Relaxed structures: Tl2PbHfS4

One point defect at a time was put into Tl2PbHfS4: Tl vacancy; Pb-on-Tl antisite; Hf interstitial. The perfect cell has 32 atoms. Its lattice was held, and the atoms relaxed.

A neutral Tl vacancy in Tl2PbHfS4 (C2/c), 32-atom cell, relaxed in r2SCAN:
31
Lattice="0 -8.2802 0 -7.7905 4.1401 -0.0107 4.4435 0 -12.8007" pbc="T T T"
S -1.895 -0.83 -12.793
S 2.702 -6.93 -12.569
Hf 3.85 -5.152 -11.184
Pb 3.865 -1.041 -11.198
Tl -0.052 1.049 -11.129
S -2.773 -2.798 -9.872
S 1.869 -4.989 -9.592
S -2.984 0.845 -9.606
S 1.66 -1.33 -9.347
Tl -1.027 -5.135 -8.172
Pb -4.974 -3.115 -8.054
Tl -1.103 -1.107 -8.046
Hf -5.004 1.023 -8.02
S -3.824 2.777 -6.631
S 0.753 -3.294 -6.418
S -4.086 -0.824 -6.382
S 0.488 -6.917 -6.158
Tl -2.189 -3.07 -4.882
Hf 1.664 -5.15 -4.806
Pb 1.665 -1.014 -4.803
Tl -2.252 1.051 -4.716
S -4.955 -2.787 -3.454
S -0.361 -4.986 -3.217
S -5.218 0.831 -3.196
S -0.627 -1.347 -2.947
Tl -3.336 -5.168 -1.627
Pb -7.21 -3.109 -1.562
Hf 0.543 -3.135 -1.578
Tl -3.415 -1.11 -1.419
S -6.065 2.773 -0.258
S -1.491 -3.304 -0.02

A neutral Tl vacancy in Tl2PbHfS4 (C2/c), 32-atom cell, relaxed in PBEsol:
31
Lattice="0 -8.1598 0 -7.6525 4.0799 0.0008 4.3836 0 -12.649" pbc="T T T"
S -1.811 -0.815 -12.625
S 2.654 -6.845 -12.425
Pb 3.82 -1.018 -11.069
Hf 3.801 -5.072 -11.05
Tl -0.018 1.033 -10.982
S -2.684 -2.771 -9.74
S 1.822 -4.922 -9.483
S -2.886 0.836 -9.474
S 1.617 -1.3 -9.242
Tl -1.021 -5.068 -8.068
Pb -4.877 -3.077 -7.943
Tl -1.069 -1.086 -7.928
Hf -4.907 1.002 -7.913
S -3.725 2.749 -6.538
S 0.716 -3.243 -6.347
S -3.977 -0.816 -6.29
S 0.466 -6.833 -6.091
Hf 1.64 -5.069 -4.751
Tl -2.157 -3.025 -4.827
Pb 1.641 -0.995 -4.746
Tl -2.194 1.035 -4.646
S -4.842 -2.76 -3.397
S -0.382 -4.917 -3.185
S -5.09 0.821 -3.143
S -0.634 -1.307 -2.916
Tl -3.282 -5.097 -1.617
Hf 0.534 -3.094 -1.559
Pb -7.076 -3.069 -1.534
Tl -3.338 -1.085 -1.401
S -5.937 2.747 -0.239
S -1.495 -3.253 -0.028

A neutral Tl vacancy in Tl2PbHfS4 (C2/c), 32-atom cell, relaxed in r2SCAN+rVV10:
31
Lattice="0 -8.2326 0 -7.7256 4.1163 0.0027 4.4284 0 -12.6964" pbc="T T T"
S -1.834 -0.831 -12.669
S 2.693 -6.895 -12.478
Hf 3.841 -5.118 -11.095
Pb 3.859 -1.023 -11.109
Tl -0.012 1.029 -11.002
S -2.712 -2.784 -9.77
S 1.848 -4.961 -9.526
S -2.929 0.843 -9.511
S 1.634 -1.329 -9.293
Tl -1.031 -5.092 -8.127
Pb -4.928 -3.108 -7.978
Hf 2.768 -3.105 -7.95
Tl -1.079 -1.079 -7.932
S -3.774 2.765 -6.562
S 0.738 -3.272 -6.368
S -4.03 -0.827 -6.323
S 0.478 -6.881 -6.119
Tl -2.174 -3.067 -4.861
Hf 1.656 -5.117 -4.769
Pb 1.657 -0.999 -4.765
Tl -2.217 1.033 -4.645
S -4.892 -2.774 -3.409
S -0.366 -4.962 -3.189
S -5.151 0.831 -3.156
S -0.628 -1.334 -2.927
Tl -3.314 -5.132 -1.637
Hf -7.18 0.997 -1.558
Pb -7.137 -3.102 -1.534
Tl -3.371 -1.093 -1.378
S -5.993 2.764 -0.226
S -1.494 -3.282 -0.02

A neutral Pb-on-Tl antisite in Tl2PbHfS4 (C2/c), 32-atom cell, relaxed in r2SCAN:
32
Lattice="0 -8.2802 0 -7.7905 4.1401 -0.0107 4.4435 0 -12.8007" pbc="T T T"
S 2.73 -6.921 -12.552
Hf -3.883 -0.99 -11.249
Pb -3.89 3.113 -11.22
Pb 0.015 -3.126 -11.076
Tl -0.056 1.038 -11.099
S -2.646 -2.745 -9.884
S 1.858 -4.989 -9.66
S -2.998 0.839 -9.597
S 1.505 -1.449 -9.416
Tl -1.1 -5.165 -8.133
Pb 2.747 -7.233 -7.994
Hf 2.772 -3.161 -7.999
Tl -1.181 -1.013 -7.849
S -3.879 2.787 -6.713
S 0.754 -3.301 -6.417
S -4.111 -0.879 -6.438
S 0.518 -6.914 -6.193
Tl -2.166 -3.101 -4.885
Hf 1.662 -5.145 -4.799
Pb 1.669 -1.021 -4.807
Tl -2.268 1.058 -4.727
S -4.946 -2.77 -3.458
S -0.35 -4.981 -3.217
S -5.195 0.855 -3.212
S -0.604 -1.355 -2.97
Tl -3.299 -5.178 -1.681
Pb -7.225 -3.11 -1.618
Hf -7.206 1.029 -1.633
Tl -3.411 -1.099 -1.423
S -6.055 2.806 -0.229
S -1.443 -3.287 -0.018
S -6.314 -0.835 -0.017

A neutral Pb-on-Tl antisite in Tl2PbHfS4 (C2/c), 32-atom cell, relaxed in PBEsol:
32
Lattice="0 -8.1598 0 -7.6525 4.0799 0.0008 4.3836 0 -12.649" pbc="T T T"
S -1.791 -0.837 -12.635
S 2.673 -6.84 -12.405
Hf 3.837 -5.051 -11.095
Pb -3.81 3.079 -11.063
Pb 0.021 -3.061 -11.019
Tl -0.025 1.021 -10.947
S -2.574 -2.729 -9.747
S 1.791 -4.911 -9.55
S -2.902 0.821 -9.463
S 1.489 -1.404 -9.306
Tl -1.074 -5.097 -8.038
Pb 2.709 -7.151 -7.909
Hf -4.912 0.955 -7.899
Tl -1.13 -1.01 -7.747
S -3.772 2.762 -6.61
S 0.722 -3.246 -6.344
S -3.997 -0.872 -6.341
S 0.485 -6.823 -6.121
Tl -2.137 -3.057 -4.831
Pb 1.646 -0.99 -4.751
Hf 1.639 -5.06 -4.743
Tl -2.212 1.041 -4.659
S -4.834 -2.743 -3.398
S -0.366 -4.909 -3.173
S -5.07 0.848 -3.155
S -0.605 -1.324 -2.935
Tl -3.244 -5.106 -1.675
Pb -7.097 -3.076 -1.587
Hf -7.071 1.006 -1.593
Tl -3.325 -1.063 -1.417
S -5.917 2.784 -0.197
S -1.451 -3.237 -0.019

A neutral Pb-on-Tl antisite in Tl2PbHfS4 (C2/c), 32-atom cell, relaxed in r2SCAN+rVV10:
32
Lattice="0 -8.2326 0 -7.7256 4.1163 0.0027 4.4284 0 -12.6964" pbc="T T T"
S -1.816 -0.839 -12.689
S 2.712 -6.888 -12.456
Hf -3.839 -0.984 -11.139
Pb -3.84 3.107 -11.108
Pb 0.022 -3.106 -11.036
Tl -0.025 1.025 -10.977
S -2.601 -2.739 -9.778
S 1.834 -4.957 -9.585
S -2.942 0.832 -9.501
S 1.501 -1.432 -9.349
Tl -1.084 -5.135 -8.074
Pb 2.733 -7.21 -7.939
Hf 2.764 -3.146 -7.934
Tl -1.142 -1.005 -7.757
S -3.819 2.777 -6.634
S 0.745 -3.276 -6.365
S -4.051 -0.879 -6.371
S 0.504 -6.877 -6.144
Tl -2.158 -3.095 -4.867
Hf 1.658 -5.11 -4.76
Pb -6.062 3.114 -4.763
Tl -2.231 1.04 -4.655
S -4.883 -2.757 -3.409
S -0.355 -4.953 -3.188
S -5.131 0.854 -3.167
S -0.607 -1.345 -2.951
Tl -3.276 -5.138 -1.692
Pb -7.164 -3.102 -1.593
Hf -7.142 1.019 -1.601
Tl -3.358 -1.071 -1.397
S -5.984 2.798 -0.2
S -1.446 -3.266 -0.017

A neutral Hf interstitial in Tl2PbHfS4 (C2/c), 32-atom cell, relaxed in r2SCAN:
33
Lattice="0 -8.2802 0 -7.7905 4.1401 -0.0107 4.4435 0 -12.8007" pbc="T T T"
S 3.022 -6.886 -12.45
Tl 0.176 -3.065 -11.44
Pb -3.76 3.189 -11.166
Hf -3.717 -0.958 -11.147
Tl 0.048 1.145 -11.059
S -2.587 -2.711 -9.809
S 1.983 -4.938 -9.648
S -2.888 0.915 -9.573
S 1.704 -1.316 -9.412
Tl -1.053 -5.043 -8.155
Hf -4.938 1.056 -8.066
Pb -4.947 -3.05 -8.024
Tl -1.065 -0.995 -7.914
S -3.851 2.799 -6.603
S 0.843 -3.225 -6.459
S -4.078 -0.783 -6.399
S 0.528 -6.851 -6.132
Tl -2.145 -3.108 -5.526
Hf 1.676 -5.017 -4.92
Pb -6.065 3.172 -4.871
Tl -2.235 1.079 -4.648
S -4.762 -2.726 -3.487
S -5.306 0.888 -3.322
S -0.484 -4.848 -3.192
S -0.704 -1.37 -2.948
Hf -2.515 -3.082 -2.469
Pb -7.158 -3.024 -1.569
Hf -7.203 1.028 -1.597
Tl -3.42 -5.792 -1.522
Tl -3.445 -0.474 -1.286
S -6.032 2.871 -0.29
S -1.426 -3.262 -0.054
S -6.203 -0.784 -0.021

A neutral Hf interstitial in Tl2PbHfS4 (C2/c), 32-atom cell, relaxed in PBEsol:
33
Lattice="0 -8.1598 0 -7.6525 4.0799 0.0008 4.3836 0 -12.649" pbc="T T T"
S 2.987 -6.791 -12.338
Tl 0.154 -3.045 -11.303
Hf -3.627 -0.923 -11.008
Pb -3.692 3.149 -11.011
Tl 0.083 1.109 -10.937
S -2.524 -2.693 -9.662
S 1.935 -4.865 -9.54
S -2.802 0.914 -9.435
S 1.641 -1.286 -9.304
Tl -0.992 -5.032 -8.098
Pb -4.877 -3.021 -7.93
Hf -4.853 1.034 -7.945
Tl -1.018 -0.942 -7.842
S -3.731 2.784 -6.526
S 0.778 -3.16 -6.377
S -3.992 -0.771 -6.306
S 0.488 -6.766 -6.071
Tl -2.102 -3.02 -5.47
Hf 1.625 -4.936 -4.84
Pb -5.951 3.152 -4.798
Tl -2.203 1.058 -4.573
S -4.642 -2.655 -3.444
S -5.164 0.894 -3.266
S -0.495 -4.783 -3.156
S -0.66 -1.337 -2.927
Hf -2.439 -3.042 -2.423
Pb -7.008 -3.013 -1.578
Hf -7.043 0.993 -1.554
Tl -3.37 -5.685 -1.473
Tl -3.382 -0.491 -1.226
S -5.917 2.834 -0.242
S -1.417 -3.228 -0.043
S -6.057 -0.801 -0.002

A neutral Hf interstitial in Tl2PbHfS4 (C2/c), 32-atom cell, relaxed in r2SCAN+rVV10:
33
Lattice="0 -8.2326 0 -7.7256 4.1163 0.0027 4.4284 0 -12.6964" pbc="T T T"
S 3.018 -6.854 -12.347
Tl 0.174 -3.06 -11.354
Hf -3.659 -0.942 -11.044
Tl 0.083 1.12 -10.952
Pb -3.699 3.181 -11.044
S -2.53 -2.692 -9.697
S 1.969 -4.91 -9.575
S -2.827 0.912 -9.472
S 1.688 -1.302 -9.346
Tl -1.02 -5.029 -8.113
Pb -4.898 -3.041 -7.951
Hf -4.885 1.046 -7.982
Tl -1.025 -0.961 -7.826
S -3.788 2.792 -6.535
S 0.82 -3.2 -6.416
S -4.03 -0.778 -6.33
S 0.507 -6.812 -6.098
Tl -2.122 -3.073 -5.48
Hf 1.65 -4.984 -4.872
Pb -6.019 3.169 -4.823
Tl -2.214 1.062 -4.587
S -4.726 -2.708 -3.449
S -5.243 0.897 -3.29
S -0.488 -4.826 -3.174
S -0.691 -1.357 -2.944
Hf -2.49 -3.069 -2.428
Pb -7.101 -3.036 -1.566
Hf -7.131 1.014 -1.568
Tl -3.389 -5.759 -1.501
Tl -3.407 -0.476 -1.257
S -5.968 2.858 -0.267
S -1.414 -3.235 -0.035
S -6.133 -0.795 -0.014
